Fe3RuNi8 (C2/m)

This crystal was derived from Fe3CoNi8 (C2/m; itself made from Ni3Fe by substitution) by replacing Co by Ru.

We optimised the atoms and lattice with plane-wave PBEsol in VASP, keeping the symmetry. We then ran all-electron LDA (FLEUR) on the result. For comparison we relaxed it with the machine-learned potential MACE-MPA-0.

Computing times, on virtual CPUs of a shared Intel Xeon server
Method | k-points | One run
PBEsol (VASP) | 7×7×5 | not given
LDA (FLEUR) | 7×7×5 | 27 min on 6 CPUs
MACE-MPA-0 | n/a | under 1 s on 1 CPU
One run is the wall time to compute the 12-atom cell from scratch, at fixed geometry with those k-points, plus any analysis of its bands, orbitals and charges, which differs between methods.

The density of states is a broadened average over interpolated bands, and can be 20% or more from the value at the Fermi level itself. The spins were started parallel, and another order may lie lower.

The crystal is monoclinic (C2/m). Its primitive cell in extended XYZ format, in Å:
12
Lattice="4.3345 -2.4789 -0.0304 4.3345 2.4789 -0.0304 -0.043 0 6.0896" pbc="T T T"
Fe 7.176 0 3.985
Fe 1.45 0 2.044
Fe 4.335 0 -0.03
Ru 0 0 0
Ni 5.036 -1.227 4.002
Ni 5.76 0 1.973
Ni 5.036 1.227 4.002
Ni 3.591 1.227 2.027
Ni 3.591 -1.227 2.027
Ni 2.167 -1.239 -0.015
Ni 2.866 0 4.056
Ni 2.167 1.239 -0.015

At 0 K, MACE-MPA-0 finds no imaginary vibration in a supercell of 48 atoms.

Property | Method and value
Formation energy (eV/atom) | PBEsol gives −0.012, MACE-MPA-0 gives −0.027
Spin moment per atom (μB) | PBEsol gives 1.12, LDA gives 1.05
Volume per atom (Å³) | PBEsol gives 10.90, MACE-MPA-0 gives 11.49
Bulk modulus (GPa) | MACE-MPA-0 gives 209
Density of states within 0.4 eV of E_F (states/eV per atom) | PBEsol gives 1.06, LDA gives 1.18

It has no band gap in PBEsol, and the states at the Fermi level are mainly Ni d.